Relaxed structures: HfSnS4

In HfSnS4, one S atom in 16 (next to 3 Hf) was replaced by P, As or Se. All runs used one cell of 24 atoms, in which the atoms and the lattice relaxed.

P substituting for S (next to 3 Hf) in HfSnS4 (P-3m1), 1 in 16, spin-polarized, relaxed in PBE+D3(BJ) (GPAW):
{"group": "P3m1", "cell": {"a": 7.272, "c": 11.361}, "sites": [["Hf", "1b", "1/3", "2/3", 0.0016], ["Hf", "3d", 0.3304, 0.1652, 0.0018], ["P", "1a", 0, 0, 0.1356], ["S", "1a", 0, 0, 0.6288], ["S", "1c", "2/3", "1/3", 0.3682], ["S", "1c", "2/3", "1/3", 0.8745], ["S", "3d", 0.0003, 0.5001, 0.6289], ["S", "3d", 0.0013, 0.5006, 0.1283], ["S", "3d", 0.1661, 0.3321, 0.3671], ["S", "3d", 0.1672, 0.3344, 0.8735], ["Sn", "1b", "1/3", "2/3", 0.4977], ["Sn", "3d", 0.3332, 0.1666, 0.4983]]}

As substituting for S (next to 3 Hf) in HfSnS4 (P-3m1), 1 in 16, spin-polarized, relaxed in PBE+D3(BJ) (GPAW):
{"group": "P3m1", "cell": {"a": 7.283, "c": 11.4}, "sites": [["As", "1a", 0, 0, 0.1468], ["Hf", "1b", "1/3", "2/3", 0.0012], ["Hf", "3d", 0.334, 0.167, 0], ["S", "1a", 0, 0, 0.6276], ["S", "1c", "2/3", "1/3", 0.368], ["S", "1c", "2/3", "1/3", 0.8736], ["S", "3d", 0.0011, 0.5005, 0.1271], ["S", "3d", 0.1667, 0.3333, 0.8741], ["S", "3d", 0.1667, 0.3334, 0.3674], ["S", "3d", 0.5004, 0.0009, 0.6283], ["Sn", "1b", "1/3", "2/3", 0.499], ["Sn", "3d", 0.3334, 0.1667, 0.4977]]}

Se substituting for S (next to 3 Hf) in HfSnS4 (P-3m1), 1 in 16, relaxed in PBE+D3(BJ) (GPAW):
{"group": "P3m1", "cell": {"a": 7.288, "c": 11.603}, "sites": [["Hf", "1b", "1/3", "2/3", 0.9988], ["Hf", "3d", 0.3355, 0.1677, 0.9973], ["S", "1a", 0, 0, 0.6279], ["S", "1c", "2/3", "1/3", 0.3722], ["S", "1c", "2/3", "1/3", 0.8732], ["S", "3d", 0.0001, 0.5001, 0.1222], ["S", "3d", 0.1663, 0.3326, 0.8742], ["S", "3d", 0.1677, 0.3353, 0.3732], ["S", "3d", 0.5007, 0.0014, 0.6287], ["Se", "1a", 0, 0, 0.1379], ["Sn", "1b", "1/3", "2/3", 0.5024], ["Sn", "3d", 0.3335, 0.1667, 0.5002]]}
